Relaxed structures: CdZnSe2

Films of CdZnSe2 with (11-20) faces were cut to different thicknesses. Each has the bulk's composition, and bare surfaces. Indices refer to the conventional cell of the ordered crystal (R3m). On the cubic axes of the simpler crystal in which Zn and Cd aren't told apart, (11-20) is of the type {110}. The in-plane lattice was held at the bulk's, and all atoms relaxed.

CdZnSe2 (R3m), relaxed in LDA (Quantum ESPRESSO):
{"group": "R3m", "cell": {"a": 4.082, "c": 20.213}, "sites": [["Cd", "3a", 0, 0, 0.5021], ["Se", "3a", 0, 0, 0.1183], ["Se", "3a", 0, 0, 0.6304], ["Zn", "3a", 0, 0, 0.9993]]}

The (11-20) surface of CdZnSe2 (R3m), 4.1 Å film, relaxed in LDA (Quantum ESPRESSO):
8
Lattice="7.1358 0.0008 0 -2.3347 6.6718 0 0 0 15.0367" pbc="T T F"
Se 0.934 4.232 6.177
Se 5.868 1.017 6.415
Zn -0.967 3.246 7.177
Cd 1.4 6.518 7.225
Cd 2.567 3.182 7.812
Zn -2.134 6.582 7.86
Se 4.7 4.353 8.622
Se 2.102 0.896 8.86

The (11-20) surface of CdZnSe2 (R3m), 6.1 Å film, relaxed in LDA (Quantum ESPRESSO):
12
Lattice="7.1358 0.0008 0 -2.3347 6.6718 0 0 0 17.0734" pbc="T T F"
Se 1.083 4.087 6.237
Se 6.04 0.923 6.435
Cd 1.434 6.528 6.843
Zn -0.968 3.217 7.001
Zn 6.961 0.148 8.537
Se 2.14 0.888 8.537
Cd 2.19 3.488 8.537
Se 4.704 4.334 8.537
Zn -0.968 3.217 10.072
Cd 1.434 6.528 10.231
Se 6.04 0.923 10.639
Se 1.083 4.087 10.836

The (11-20) surface of CdZnSe2 (R3m), 8.1 Å film, relaxed in LDA (Quantum ESPRESSO):
16
Lattice="7.1358 0.0008 0 -2.3347 6.6718 0 0 0 19.1101" pbc="T T F"
Se 1.048 4.118 6.114
Se 6.037 0.911 6.469
Cd 1.46 6.475 6.983
Zn -0.907 3.198 7.064
Cd 2.309 3.42 8.257
Zn 7.036 0.084 8.476
Se 4.765 4.29 8.585
Se 2.192 0.86 8.663
Se 1.025 4.196 10.447
Se 5.932 0.954 10.525
Zn 5.868 3.419 10.634
Cd 3.477 0.084 10.853
Zn -2.074 6.534 12.046
Cd 2.627 3.14 12.127
Se 4.87 4.247 12.641
Se 2.215 0.782 12.996
